Computed properties of Rb2ThBr2I4 (C2/m)

Rb2ThBr2I4 was modelled from Cs2ThBr2I4 (C2/m) by replacing Cs by Rb.

Structure relaxed by r2SCAN in our DFT code. Also run on that structure: the hybrid HSE06 (our DFT code). Relaxed separately: PBEsol (our DFT code).

Computing times, on virtual CPUs of a shared AMD EPYC server
Method | k-points | One run
r2SCAN (our DFT code) | 4×4×4 | 82 s on 1 CPU
PBEsol (our DFT code) | 4×4×4 | 52 s on 1 CPU
r2SCAN+D3(BJ)-ATM+SOC (our DFT code) | 4×4×4 | 45 s on 4 CPUs
TASK (VASP) | 4×4×4 | not given
HSE06 (our DFT code) | 2×2×2 | 47 s on 1 CPU
DD-r2SCANH+SOC (our DFT code) | 2×2×2 | 2.1 min on 4 CPUs
One run is the wall time to compute the 9-atom cell from scratch, at fixed geometry with those k-points, plus any analysis of its bands, orbitals and charges, which differs between methods. One run of DD-r2SCANH+SOC (our DFT code) leaves out the run for its permittivity.

An atom moved by 1.3 Å as the cell relaxed, so its bonds may not be those that it was built with. The cell's proportions changed by 91% as it relaxed. A machine-learned potential finds that this structure, once disturbed, distorts and gains at least 5 meV per atom. Spin-orbit coupling is left out of the properties listed below, though the crystal holds I and Th. The formation energy's elemental references include the Br2 molecule and the I2 molecule.

Band gap (eV): r2SCAN gives 3.63, HSE06 gives 4.09, PBEsol gives 3.13
Formation energy (eV/atom): r2SCAN gives −1.899, PBEsol gives −1.687
Volume per atom (Å³): r2SCAN gives 45.17, PBEsol gives 42.59
Harmonic-mean electron mass (m_e): PBEsol gives 1.412

In r2SCAN the valence edge is mainly I p. The hybrid DD-r2SCANH+SOC in our DFT code disagrees on the band gap, giving 5.32 eV.

At 0 K, r2SCAN finds a vibration that is very soft or unstable.

The crystal is monoclinic (C2/m). Its primitive cell in fractional coordinates:
a, b, c = 8.212, 8.212, 8.571 Å; α, β, γ = 121.39°, 121.39°, 62.49°
Br 0.2464 0.2464 0.322
Br 0.7536 0.7536 0.678
I 0.7878 0.2963 0.7915
I 0.2122 0.7037 0.2085
I 0.7037 0.2122 0.2085
I 0.2963 0.7878 0.7915
Rb 0.2478 0.2478 0.731
Rb 0.7522 0.7522 0.269
Th 0 0 0